Relaxed structures: MgCoAs

Films of MgCoAs with (010) faces were cut to different thicknesses. Each has the bulk's composition, and bare surfaces. Indices refer to the conventional cell of the ordered crystal (Pnma). The in-plane lattice was held at the bulk's, and all atoms relaxed.

The (010) surface of MgCoAs (Pnma), 3.9 Å film, relaxed in r2SCAN:
12
Lattice="6.8672 0 0 0 6.4187 0 0 0 14.9671" pbc="T T F"
As 4.554 1.098 6.386
As 5.747 4.307 6.386
Mg 1.046 0.02 6.492
Mg 2.387 3.229 6.492
Co 6.444 2.191 6.936
Co 3.856 5.401 6.936
Co 3.011 1.018 8.031
Co 0.423 4.228 8.031
Mg 4.48 3.189 8.475
Mg 5.821 6.399 8.475
As 1.12 2.112 8.581
As 2.313 5.321 8.581

The (010) surface of MgCoAs (Pnma), 3.9 Å film, relaxed in PBEsol:
12
Lattice="6.8262 0 0 0 6.3942 0 0 0 14.9671" pbc="T T F"
As 4.538 1.083 6.365
As 5.702 4.28 6.365
Mg 1.045 0.016 6.477
Mg 2.368 3.213 6.477
Co 6.413 2.179 6.939
Co 3.826 5.377 6.939
Co 3 1.018 8.028
Co 0.413 4.215 8.028
Mg 4.459 3.181 8.49
Mg 5.781 6.378 8.49
As 1.124 2.114 8.602
As 2.289 5.311 8.602

The (010) surface of MgCoAs (Pnma), 5.9 Å film, relaxed in r2SCAN:
18
Lattice="6.8672 0 0 0 6.4187 0 0 0 16.9343" pbc="T T F"
Mg 1.158 0.046 6.265
Mg 2.275 3.255 6.265
As 4.421 1.235 6.426
As 5.88 4.445 6.426
Co 6.468 2.268 6.875
Co 3.833 5.478 6.875
Mg 5.817 0.061 8.467
Co 3.206 0.95 8.467
As 1.137 1.918 8.467
Mg 4.484 3.271 8.467
Co 0.228 4.16 8.467
As 2.296 5.127 8.467
Co 6.468 2.268 10.059
Co 3.833 5.478 10.059
As 4.421 1.235 10.509
As 5.88 4.445 10.509
Mg 1.158 0.046 10.67
Mg 2.275 3.255 10.67

The (010) surface of MgCoAs (Pnma), 5.9 Å film, relaxed in PBEsol:
18
Lattice="6.8262 0 0 0 6.3942 0 0 0 16.9343" pbc="T T F"
Mg 1.205 0.116 6.229
Mg 2.208 3.313 6.229
As 4.397 1.197 6.422
As 5.843 4.395 6.422
Co 6.415 2.225 6.926
Co 3.824 5.422 6.926
Mg 5.826 0.043 8.467
Co 3.217 0.929 8.467
As 1.195 1.941 8.467
Mg 4.413 3.24 8.467
Co 0.196 4.126 8.467
As 2.218 5.138 8.467
Co 6.415 2.225 10.008
Co 3.824 5.422 10.008
As 4.397 1.197 10.513
As 5.843 4.395 10.513
Mg 1.205 0.116 10.706
Mg 2.208 3.313 10.706

The (010) surface of MgCoAs (Pnma), 7.9 Å film, relaxed in r2SCAN:
24
Lattice="6.8672 0 0 0 6.4187 0 0 0 18.9014" pbc="T T F"
As 4.382 1.244 6.373
Mg 2.263 3.195 6.374
As 5.919 4.454 6.373
Mg 1.17 6.405 6.374
Co 6.481 2.262 6.8
Co 3.82 5.471 6.8
Mg 5.719 0.035 8.365
Co 3.121 0.929 8.41
Mg 4.582 3.244 8.365
Co 0.313 4.139 8.41
As 0.949 1.861 8.526
As 2.485 5.071 8.526
As 4.383 1.348 10.375
As 5.918 4.557 10.375
Co 6.554 2.28 10.491
Mg 2.286 3.174 10.536
Co 3.746 5.489 10.491
Mg 1.148 6.384 10.536
Co 3.047 0.947 12.102
Co 0.386 4.157 12.102
Mg 5.697 0.014 12.528
As 0.948 1.965 12.528
Mg 4.604 3.223 12.528
As 2.486 5.174 12.528

The (010) surface of MgCoAs (Pnma), 7.9 Å film, relaxed in PBEsol:
24
Lattice="6.8262 0 0 0 6.3942 0 0 0 18.9014" pbc="T T F"
Mg 1.204 0.052 6.306
Mg 2.209 3.249 6.306
As 4.353 1.23 6.376
As 5.886 4.428 6.376
Co 6.438 2.242 6.812
Co 3.802 5.439 6.812
Mg 5.721 0.036 8.354
Co 3.137 0.918 8.448
Mg 4.519 3.233 8.354
Co 0.276 4.115 8.448
As 0.993 1.871 8.514
As 2.42 5.068 8.514
As 4.406 1.327 10.387
As 5.833 4.524 10.387
Co 6.55 2.279 10.454
Mg 2.307 3.161 10.547
Co 3.689 5.476 10.454
Mg 1.106 6.358 10.547
Co 3.024 0.955 12.09
Co 0.389 4.152 12.09
As 0.94 1.967 12.526
As 2.473 5.164 12.526
Mg 4.617 3.145 12.595
Mg 5.622 6.342 12.595

The (010) surface of MgCoAs (Pnma), 9.8 Å film, relaxed in r2SCAN:
30
Lattice="6.8672 0 0 0 6.4187 0 0 0 20.8685" pbc="T T F"
Mg 1.171 0.012 6.331
Mg 2.263 3.221 6.331
As 4.372 1.283 6.386
As 5.929 4.492 6.386
Co 6.465 2.298 6.787
Co 3.836 5.507 6.787
Mg 5.702 0.047 8.403
Mg 4.599 3.256 8.403
Co 3.119 0.943 8.458
As 0.943 1.86 8.49
Co 0.315 4.152 8.458
As 2.491 5.07 8.49
As 4.311 1.331 10.434
Co 6.513 2.255 10.434
Mg 2.209 3.185 10.434
As 5.989 4.54 10.434
Co 3.788 5.465 10.434
Mg 1.224 6.394 10.434
Co 3.119 0.943 12.41
As 0.943 1.86 12.378
Co 0.315 4.152 12.41
As 2.491 5.07 12.378
Mg 5.702 0.047 12.466
Mg 4.599 3.256 12.466
Co 6.465 2.298 14.081
Co 3.836 5.507 14.081
Mg 1.171 0.012 14.538
As 4.372 1.283 14.482
Mg 2.263 3.221 14.538
As 5.929 4.492 14.482

The (010) surface of MgCoAs (Pnma), 9.8 Å film, relaxed in PBEsol:
30
Lattice="6.8262 0 0 0 6.3942 0 0 0 20.8685" pbc="T T F"
Mg 1.186 0.05 6.291
Mg 2.227 3.248 6.291
As 4.349 1.261 6.38
As 5.891 4.459 6.38
Co 6.422 2.271 6.792
Co 3.817 5.468 6.792
Mg 5.687 0.041 8.397
Mg 4.553 3.238 8.397
Co 3.119 0.934 8.464
As 0.962 1.865 8.486
Co 0.294 4.131 8.464
As 2.452 5.062 8.486
As 4.306 1.315 10.434
Co 6.497 2.243 10.434
Mg 2.211 3.179 10.434
As 5.933 4.512 10.434
Co 3.742 5.44 10.434
Mg 1.202 6.376 10.434
Co 3.119 0.934 12.404
As 0.962 1.865 12.383
Co 0.294 4.131 12.404
As 2.452 5.062 12.383
Mg 5.687 0.041 12.472
Mg 4.553 3.238 12.472
Co 6.422 2.271 14.076
Co 3.817 5.468 14.076
As 4.349 1.261 14.488
As 5.891 4.459 14.488
Mg 1.186 0.05 14.577
Mg 2.227 3.248 14.577
